Orthorhombic HfPt3Zr4N2 from first principles

HfPt3Zr4N2 was built from Hf2Zr2N (P4/mmm) by replacing 75% of the Hf by Ti in an ordered pattern, then replacing Ti by Pt.

How was it computed?
The geometry is from r2SCAN (our DFT code, 500 eV cutoff) under symmetry constraints. Values from the hybrid HSE06 (our DFT code) and PBEsol (our DFT code) follow a separate relaxation.

Computing times, on virtual CPUs of a shared AMD EPYC server
Method | k-points | One run
r2SCAN (our DFT code) | 7×7×7 | 85 s on 1 CPU
PBEsol (our DFT code) | 7×7×7 | 41 s on 1 CPU
MS-B86bl (VASP) | 7×7×7 | not given
r2SCAN+SOC (our DFT code) | 7×7×7 | 87 s on 4 CPUs
HSE06 (our DFT code) | 7×7×7 | 78 s on 12 CPUs
HSE03 (our DFT code) | 7×7×7 | 64 s on 12 CPUs
One run is the wall time to compute the 10-atom cell from scratch, at fixed geometry with those k-points, plus any analysis of its bands, orbitals and charges, which differs between methods.

A machine-learned potential finds that this structure, once disturbed, distorts and gains at least 404 meV per atom. HSE06 tends to make a metal's bands too wide and its moments too large, so a GGA is often nearer to measurement. The density of states is a broadened average over interpolated bands, and can be 20% or more from the value at the Fermi level itself.

Where are the atoms?
The crystal is orthorhombic (Fmmm). Its primitive cell in JSON:
{"lattice_angstrom": [[-4.1071, 4.6577, 0.0], [-4.1071, -4.6577, 0.0], [4.1071, 0.0, 4.3986]], "species": ["N", "N", "Zr", "Zr", "Zr", "Zr", "Pt", "Pt", "Pt", "Hf"], "fractional": [[0.2457, 0.2457, 0.5], [0.7543, 0.7543, 0.5], [0.0, 0.0, 0.0], [0.5, 0.5, 0.0], [0.0, 0.5, 0.0], [0.5, 0.0, 0.0], [0.5, 0.0, 0.5], [0.0, 0.5, 0.5], [0.0, 0.0, 0.5], [0.5, 0.5, 0.5]]}

What does the calculation predict?
Method | Formation energy (eV/atom) | Volume per atom (Å³) | Density of states at E_F (states/eV per atom) | Highest phonon at Γ (cm⁻¹)
r2SCAN | −0.545 | 16.83 | 0.78 | 755
HSE06 | −0.519 | 16.71 | 0.67 | 776
PBEsol | −0.553 | 16.32 | 0.83 | 743

It has no band gap in r2SCAN. It has none in HSE06 or HSE03 either. The machine-learned potential MACE-MPA-0 disagrees on the highest TO phonon at Γ, giving 539 cm⁻¹.

What is known of its stability?
At 0 K, r2SCAN finds it unstable, with imaginary vibration at the zone centre (down to 296i cm⁻¹).